Relaxed structures: Li2AlBS4

In Li2AlBS4, every Al atom was replaced by Sc, Ga or In. Each began in the structure of Li2AlBS4, and the atoms and the lattice relaxed within its symmetry.

Li2AlBS4 (I-4), relaxed in HSE06 (our DFT code):
{"group": "I-4", "cell": {"a": 5.458, "c": 9.273}, "sites": [["Al", "2b", 0, 0, 0.5], ["B", "2c", 0, 0.5, 0.25], ["Li", "2a", 0, 0, 0], ["Li", "2d", 0, 0.5, 0.75], ["S", "8g", 0.1991, 0.2822, 0.366]]}

Li2AlBS4 (I-4), relaxed in optB86b-vdW (VASP):
{"group": "I-4", "cell": {"a": 5.473, "c": 9.232}, "sites": [["Al", "2b", 0, 0, 0.5], ["B", "2c", 0, 0.5, 0.25], ["Li", "2a", 0, 0, 0], ["Li", "2d", 0, 0.5, 0.75], ["S", "8g", 0.2018, 0.2824, 0.3661]]}

Li2AlBS4 (I-4), relaxed in WC (SIESTA):
{"group": "I-4", "cell": {"a": 5.513, "c": 9.153}, "sites": [["Al", "2b", 0, 0, 0.5], ["B", "2c", 0, 0.5, 0.25], ["Li", "2a", 0, 0, 0], ["Li", "2d", 0, 0.5, 0.75], ["S", "8g", 0.2013, 0.2826, 0.3664]]}

Li2ScBS4 (I-4), relaxed in PBEsol (our DFT code):
{"group": "I-4", "cell": {"a": 5.451, "c": 10.036}, "sites": [["B", "2c", 0, 0.5, 0.25], ["Li", "2a", 0, 0, 0], ["Li", "2d", 0, 0.5, 0.75], ["S", "8g", 0.2027, 0.7103, 0.1398], ["Sc", "2b", 0, 0, 0.5]]}

Li2ScBS4 (I-4), relaxed in optB86b-vdW (VASP):
{"group": "I-4", "cell": {"a": 5.476, "c": 10.067}, "sites": [["B", "2c", 0, 0.5, 0.25], ["Li", "2a", 0, 0, 0], ["Li", "2d", 0, 0.5, 0.75], ["S", "8g", 0.2027, 0.7116, 0.1397], ["Sc", "2b", 0, 0, 0.5]]}

Li2GaBS4 (I-4), relaxed in HSE06 (our DFT code):
{"group": "I-4", "cell": {"a": 5.456, "c": 9.33}, "sites": [["B", "2c", 0, 0.5, 0.25], ["Ga", "2b", 0, 0, 0.5], ["Li", "2a", 0, 0, 0], ["Li", "2d", 0, 0.5, 0.75], ["S", "8g", 0.2023, 0.2838, 0.364]]}

Li2GaBS4 (I-4), relaxed in PBEsol (our DFT code):
{"group": "I-4", "cell": {"a": 5.456, "c": 9.21}, "sites": [["B", "2c", 0, 0.5, 0.25], ["Ga", "2b", 0, 0, 0.5], ["Li", "2a", 0, 0, 0], ["Li", "2d", 0, 0.5, 0.75], ["S", "8g", 0.2036, 0.284, 0.3639]]}

Li2GaBS4 (I-4), relaxed in optB86b-vdW (VASP):
{"group": "I-4", "cell": {"a": 5.469, "c": 9.289}, "sites": [["B", "2c", 0, 0.5, 0.25], ["Ga", "2b", 0, 0, 0.5], ["Li", "2a", 0, 0, 0], ["Li", "2d", 0, 0.5, 0.75], ["S", "8g", 0.2051, 0.284, 0.3638]]}

Li2InBS4 (I-4), relaxed in optB86b-vdW (VASP):
{"group": "I-4", "cell": {"a": 5.514, "c": 9.854}, "sites": [["B", "2c", 0, 0.5, 0.25], ["In", "2b", 0, 0, 0.5], ["Li", "2a", 0, 0, 0], ["Li", "2d", 0, 0.5, 0.75], ["S", "8g", 0.1992, 0.7187, 0.1425]]}

Li2InBS4 (I-4), relaxed in WC (SIESTA):
{"group": "I-4", "cell": {"a": 5.528, "c": 9.841}, "sites": [["B", "2c", 0, 0.5, 0.25], ["In", "2b", 0, 0, 0.5], ["Li", "2a", 0, 0, 0], ["Li", "2d", 0, 0.5, 0.75], ["S", "8g", 0.2003, 0.7185, 0.1425]]}

Li2ScBS4 (I-4), held on the lattice of Li2AlBS4, relaxed in HSE06 (our DFT code):
{"group": "I-4", "cell": {"a": 5.458, "c": 9.273}, "sites": [["B", "2c", 0, 0.5, 0.25], ["Li", "2a", 0, 0, 0], ["Li", "2d", 0, 0.5, 0.75], ["S", "8g", 0.1982, 0.7187, 0.1382], ["Sc", "2b", 0, 0, 0.5]]}

Li2ScBS4 (I-4), held on the lattice of Li2AlBS4, relaxed in PBEsol (our DFT code):
{"group": "I-4", "cell": {"a": 5.464, "c": 9.164}, "sites": [["B", "2c", 0, 0.5, 0.25], ["Li", "2a", 0, 0, 0], ["Li", "2d", 0, 0.5, 0.75], ["S", "8g", 0.1982, 0.7191, 0.1376], ["Sc", "2b", 0, 0, 0.5]]}

Li2ScBS4 (I-4), held on the lattice of Li2AlBS4, relaxed in r2SCAN (our DFT code):
{"group": "I-4", "cell": {"a": 5.476, "c": 9.263}, "sites": [["B", "2c", 0, 0.5, 0.25], ["Li", "2a", 0, 0, 0], ["Li", "2d", 0, 0.5, 0.75], ["S", "8g", 0.1986, 0.7188, 0.1379], ["Sc", "2b", 0, 0, 0.5]]}

Li2ScBS4 (I-4), held on the lattice of Li2AlBS4, relaxed in optB86b-vdW (VASP):
{"group": "I-4", "cell": {"a": 5.473, "c": 9.232}, "sites": [["B", "2c", 0, 0.5, 0.25], ["Li", "2a", 0, 0, 0], ["Li", "2d", 0, 0.5, 0.75], ["S", "8g", 0.1988, 0.7202, 0.138], ["Sc", "2b", 0, 0, 0.5]]}
